Monoclinic Te2PbO6 from first principles

Te2PbO6 was built from Te2GeO6 (P21/c) by replacing Ge by Ti, then replacing Ti by Pb.

How was it computed?
The geometry is from PBEsol (VASP, 520 eV cutoff) under symmetry constraints. Single-point runs followed with rSCAN (VASP). Values from the machine-learned potential MACE-MPA-0 follow a separate relaxation.

Computing times, on virtual CPUs of a shared server
Method | k-points | One run
PBEsol (VASP) | 5×3×3 | 5.9 min on 2 CPUs
rSCAN (VASP) | 5×3×3 | 6.8 min on 4 CPUs
MACE-MPA-0 | n/a | under 1 s on 1 CPU
One run is the wall time to compute the 18-atom cell from scratch, at fixed geometry with those k-points, plus any analysis of its bands, orbitals and charges, which differs between methods.

An atom moved by 0.8 Å as the cell relaxed, so its bonds may not be those that it was built with. The cell's proportions changed by 69% as it relaxed. A machine-learned potential finds that this structure, once disturbed, distorts and gains at least 22 meV per atom. Relaxed with PBEsol (Quantum ESPRESSO) in place of PBEsol (VASP), this cell has proportions that differ by 12%, so its geometry is uncertain. Spin-orbit coupling is left out of the properties listed below, though the crystal holds Pb and Te.

Where are the atoms?
The crystal is monoclinic, P21/c (No. 14), with a = 5.840 Å, b = 5.089 Å, c = 11.171 Å, β = 119.1°. Its sites are O 4e (0.786, 0.277, 0.1808), 4e (0.593, 0.228, 0.3636), 4e (0.137, 0.197, 0.4567); Pb 2d (1/2, 0, 1/2); Te 4e (0.180, 0.527, 0.1841).

What does the calculation predict?
Property | Method and value
Band gap (eV) | PBEsol gives 1.67, rSCAN gives 1.93
Formation energy (eV/atom) | PBEsol gives −1.009, MACE-MPA-0 gives −1.128
Volume per atom (Å³) | PBEsol gives 16.11, MACE-MPA-0 gives 17.82
Bulk modulus (GPa) | MACE-MPA-0 gives 29

In PBEsol the gap is indirect; the valence edge is mainly O p; the conduction edge is mainly O p and Pb s. In Quantum ESPRESSO, PBEsol gives a formation energy of −0.860 eV/atom and a volume per atom of 14.96 Å³.

What is known of its stability?
At 0 K, MACE-MPA-0 finds no imaginary vibration in a supercell of 72 atoms.